Relaxed structures: BiSb3Se2Te4

In BiSb3Se2Te4, every Bi atom was replaced by Sc, As or In. Each began in the structure of BiSb3Se2Te4, and the atoms and the lattice relaxed within its symmetry.

BiSb3Se2Te4 (R3m), relaxed in r2SCAN+D3(BJ):
{"group": "R3m", "cell": {"a": 4.224, "c": 60.932}, "sites": [["Bi", "3a", 0, 0, 0.4462], ["Sb", "3a", 0, 0, 0.0529], ["Sb", "3a", 0, 0, 0.5546], ["Sb", "3a", 0, 0, 0.946], ["Se", "3a", 0, 0, 0.2504], ["Se", "3a", 0, 0, 0.7487], ["Te", "3a", 0, 0, 0.1423], ["Te", "3a", 0, 0, 0.3581], ["Te", "3a", 0, 0, 0.6409], ["Te", "3a", 0, 0, 0.8598]]}

BiSb3Se2Te4 (R3m), relaxed in rVV10:
{"group": "R3m", "cell": {"a": 4.322, "c": 60.502}, "sites": [["Bi", "3a", 0, 0, 0.553], ["Sb", "3a", 0, 0, 0.0531], ["Sb", "3a", 0, 0, 0.4463], ["Sb", "3a", 0, 0, 0.9479], ["Se", "3a", 0, 0, 0.2511], ["Se", "3a", 0, 0, 0.7496], ["Te", "3a", 0, 0, 0.1418], ["Te", "3a", 0, 0, 0.3576], ["Te", "3a", 0, 0, 0.6433], ["Te", "3a", 0, 0, 0.8562]]}

ScSb3Se2Te4 (R3m), relaxed in r2SCAN+D3(BJ):
{"group": "R3m", "cell": {"a": 4.147, "c": 60.324}, "sites": [["Sb", "3a", 0, 0, 0.0542], ["Sb", "3a", 0, 0, 0.4474], ["Sb", "3a", 0, 0, 0.9456], ["Sc", "3a", 0, 0, 0.5538], ["Se", "3a", 0, 0, 0.2464], ["Se", "3a", 0, 0, 0.7499], ["Te", "3a", 0, 0, 0.1427], ["Te", "3a", 0, 0, 0.3582], ["Te", "3a", 0, 0, 0.6406], ["Te", "3a", 0, 0, 0.8612]]}

ScSb3Se2Te4 (R3m), relaxed in rVV10:
{"group": "R3m", "cell": {"a": 4.233, "c": 60.258}, "sites": [["Sb", "3a", 0, 0, 0.0534], ["Sb", "3a", 0, 0, 0.4483], ["Sb", "3a", 0, 0, 0.9463], ["Sc", "3a", 0, 0, 0.5534], ["Se", "3a", 0, 0, 0.2457], ["Se", "3a", 0, 0, 0.7496], ["Te", "3a", 0, 0, 0.144], ["Te", "3a", 0, 0, 0.3568], ["Te", "3a", 0, 0, 0.6418], ["Te", "3a", 0, 0, 0.8606]]}

AsSb3Se2Te4 (R3m), relaxed in r2SCAN+D3(BJ):
{"group": "R3m", "cell": {"a": 4.136, "c": 60.102}, "sites": [["As", "3a", 0, 0, 0.5537], ["Sb", "3a", 0, 0, 0.054], ["Sb", "3a", 0, 0, 0.4476], ["Sb", "3a", 0, 0, 0.9436], ["Se", "3a", 0, 0, 0.2473], ["Se", "3a", 0, 0, 0.7508], ["Te", "3a", 0, 0, 0.1435], ["Te", "3a", 0, 0, 0.3582], ["Te", "3a", 0, 0, 0.6397], ["Te", "3a", 0, 0, 0.8617]]}

AsSb3Se2Te4 (R3m), relaxed in rVV10:
{"group": "R3m", "cell": {"a": 4.239, "c": 59.784}, "sites": [["As", "3a", 0, 0, 0.4473], ["Sb", "3a", 0, 0, 0.0556], ["Sb", "3a", 0, 0, 0.5515], ["Sb", "3a", 0, 0, 0.9468], ["Se", "3a", 0, 0, 0.249], ["Se", "3a", 0, 0, 0.7527], ["Te", "3a", 0, 0, 0.1399], ["Te", "3a", 0, 0, 0.3589], ["Te", "3a", 0, 0, 0.6432], ["Te", "3a", 0, 0, 0.855]]}

InSb3Se2Te4 (R3m), relaxed in r2SCAN+D3(BJ):
{"group": "R3m", "cell": {"a": 4.191, "c": 60.129}, "sites": [["In", "3a", 0, 0, 0.4467], ["Sb", "3a", 0, 0, 0.0546], ["Sb", "3a", 0, 0, 0.5533], ["Sb", "3a", 0, 0, 0.9461], ["Se", "3a", 0, 0, 0.2501], ["Se", "3a", 0, 0, 0.7513], ["Te", "3a", 0, 0, 0.1386], ["Te", "3a", 0, 0, 0.3594], ["Te", "3a", 0, 0, 0.6417], ["Te", "3a", 0, 0, 0.858]]}

InSb3Se2Te4 (R3m), relaxed in rVV10:
{"group": "R3m", "cell": {"a": 4.292, "c": 59.671}, "sites": [["In", "3a", 0, 0, 0.5523], ["Sb", "3a", 0, 0, 0.0532], ["Sb", "3a", 0, 0, 0.4478], ["Sb", "3a", 0, 0, 0.9461], ["Se", "3a", 0, 0, 0.2485], ["Se", "3a", 0, 0, 0.75], ["Te", "3a", 0, 0, 0.1437], ["Te", "3a", 0, 0, 0.3569], ["Te", "3a", 0, 0, 0.642], ["Te", "3a", 0, 0, 0.8596]]}

InSb3Se2Te4 (R3m), held on the lattice of BiSb3Se2Te4, relaxed in r2SCAN+D3(BJ) (doubtful: two programs disagree under rVV10):
{"group": "R3m", "cell": {"a": 4.223, "c": 60.99}, "sites": [["In", "3a", 0, 0, 0.5537], ["Sb", "3a", 0, 0, 0.0542], ["Sb", "3a", 0, 0, 0.4461], ["Sb", "3a", 0, 0, 0.945], ["Se", "3a", 0, 0, 0.2488], ["Se", "3a", 0, 0, 0.7499], ["Te", "3a", 0, 0, 0.1409], ["Te", "3a", 0, 0, 0.3592], ["Te", "3a", 0, 0, 0.6397], ["Te", "3a", 0, 0, 0.8624]]}

InSb3Se2Te4 (R3m), held on the lattice of BiSb3Se2Te4, relaxed in rVV10 (doubtful: two programs disagree under rVV10):
{"group": "R3m", "cell": {"a": 4.322, "c": 60.483}, "sites": [["In", "3a", 0, 0, 0.5525], ["Sb", "3a", 0, 0, 0.0534], ["Sb", "3a", 0, 0, 0.4473], ["Sb", "3a", 0, 0, 0.9459], ["Se", "3a", 0, 0, 0.2487], ["Se", "3a", 0, 0, 0.75], ["Te", "3a", 0, 0, 0.1429], ["Te", "3a", 0, 0, 0.3576], ["Te", "3a", 0, 0, 0.6413], ["Te", "3a", 0, 0, 0.8604]]}
